Relaxed structures: LaSe2

In LaSe2, one Se atom in 20 (4-fold site) was replaced by As, Sb or I. All runs used one cell of 30 atoms, in which the atoms and the lattice relaxed.

LaSe2 (C2/m), relaxed in PBEsol (GPAW):
{"group": "C2/m", "cell": {"a": 7.214, "b": 13.658, "c": 4.289, "beta": 126.47}, "sites": [["La", "4g", 0, 0.3495, 0], ["Se", "4h", 0, 0.2045, 0.5], ["Se", "4i", 0.2059, 0.5, 0.705]]}

As substituting for Se (4-fold site) in LaSe2 (C2/m), 1 in 20, spin-polarized, relaxed in PBEsol (GPAW):
30
Lattice="6.4189 2.8983 -6.8416 6.4189 2.8983 6.8416 8.5594 -5.7987 0" pbc="T T T"
La 8.563 0.042 -4.803
La 12.841 -0.014 -4.78
Se 12.83 -2.905 -4.034
Se 8.556 2.924 -4.027
Se 6.429 -0.002 -2.809
Se 10.691 -0.008 -2.793
Se 14.978 -0.001 -2.786
La 10.673 -2.895 -2.057
La 6.408 2.893 -2.05
La 10.698 2.898 -2.059
Se 8.566 -4.096 0.017
Se 4.311 -1.683 -0.017
Se 8.552 -1.703 0.017
Se 12.844 -1.718 0.024
Se 4.248 1.682 -0.017
Se 8.612 1.69 -0.042
Se 17.112 1.716 0.024
Se 12.785 4.106 -0.042
Se 17.05 -1.716 0.056
Se 12.906 1.713 0.056
La 6.415 2.855 2.039
La 10.696 -2.887 2.062
La 10.698 2.898 2.057
As 14.978 -0.001 2.685
Se 6.422 -0.027 2.815
Se 10.707 0.004 2.807
Se 12.846 -2.893 4.048
Se 8.549 2.899 4.032
La 8.57 0.004 4.792
La 12.865 -0.006 4.785

Sb substituting for Se (4-fold site) in LaSe2 (C2/m), 1 in 20, relaxed in PBEsol (GPAW):
30
Lattice="6.3962 2.9705 -6.9294 6.3962 2.9705 6.9294 8.3583 -5.5678 0" pbc="T T T"
La 8.563 0.521 -5
La 12.742 0.145 -4.856
Se 12.629 -2.671 -3.969
Se 8.535 3.173 -3.952
Se 6.511 0.038 -2.958
Se 10.543 0.182 -2.865
Se 14.805 0.261 -2.783
La 10.5 -2.653 -1.986
La 6.408 2.933 -1.976
La 10.626 3.045 -1.981
Se 4.343 -1.433 -0.105
Se 4.118 1.582 -0.105
Se 8.373 -4.046 -0.024
Se 12.63 -1.522 0.026
Se 8.446 -1.372 -0.024
Se 8.591 1.624 -0.004
Se 16.981 2.045 0.026
Se 12.662 4.466 -0.004
Se 16.437 -1.04 0.321
Se 13.174 1.563 0.321
Sb 14.805 0.261 1.942
La 6.294 2.599 1.929
La 10.473 -2.593 2.074
La 10.626 3.045 2.082
Se 6.321 -0.053 2.978
Se 10.585 0.223 2.961
Se 8.345 3.082 3.971
Se 12.672 -2.63 4.065
La 12.715 0.205 4.944
La 8.448 0.187 4.954

I substituting for Se (4-fold site) in LaSe2 (C2/m), 1 in 20, relaxed in PBEsol (GPAW):
30
Lattice="6.4099 2.8567 -6.941 6.4099 2.8567 6.941 8.5451 -5.7101 0" pbc="T T T"
La 8.543 0.236 -4.966
La 12.808 -0.047 -4.857
Se 12.793 -2.875 -4.013
Se 8.554 2.947 -4.027
Se 6.467 -0.01 -2.913
Se 10.619 -0.021 -2.897
Se 14.955 0.002 -2.867
La 6.414 2.849 -2.037
La 10.683 2.857 -2.024
La 10.751 -2.866 -1.944
Se 8.548 -4.097 -0.008
Se 17.079 -1.652 0.015
Se 8.543 -1.612 -0.008
Se 12.844 -1.645 0.01
Se 4.292 -1.524 -0.018
Se 4.254 1.526 -0.018
Se 8.582 1.566 -0.03
Se 12.832 1.657 0.015
Se 17.067 1.65 0.01
Se 12.784 4.149 -0.03
La 6.413 2.622 1.975
La 10.693 -2.805 2.084
La 10.683 2.857 2.068
I 14.955 0.002 2.666
Se 6.402 -0.089 2.914
Se 10.708 0.023 2.928
Se 12.882 -2.831 4.044
Se 8.489 2.868 4.028
La 8.542 0.009 4.904
La 12.75 0.014 4.997

I substituting for Se (4-fold site) in LaSe2 (C2/m), 1 in 20, relaxed in r2SCAN (VASP):
30
Lattice="6.5068 2.9153 -7.0499 6.5068 2.9153 7.0499 8.6734 -5.8254 0" pbc="T T T"
La 8.695 0.25 -5.03
La 12.988 -0.035 -4.913
Se 12.989 -2.928 -4.075
Se 8.679 3 -4.073
Se 6.567 0 -2.982
Se 10.787 -0.022 -2.944
Se 15.181 0.004 -2.935
La 6.498 2.911 -2.081
La 10.844 2.916 -2.072
La 10.941 -2.943 -1.983
Se 8.673 -4.122 -0.01
Se 8.675 -1.701 -0.01
Se 13.025 -1.722 0.008
Se 17.336 -1.712 0.01
Se 4.345 -1.516 -0.024
Se 4.329 1.518 -0.024
Se 8.71 1.668 -0.026
Se 13.026 1.72 0.01
Se 17.337 1.729 0.008
Se 12.979 4.165 -0.026
La 6.487 2.667 2.02
La 10.867 -2.873 2.137
La 10.844 2.916 2.125
I 15.181 0.004 2.73
Se 6.502 -0.083 2.977
Se 10.866 0.02 2.975
Se 13.068 -2.886 4.106
Se 8.615 2.918 4.068
La 8.684 0.006 4.969
La 12.914 0.035 5.067
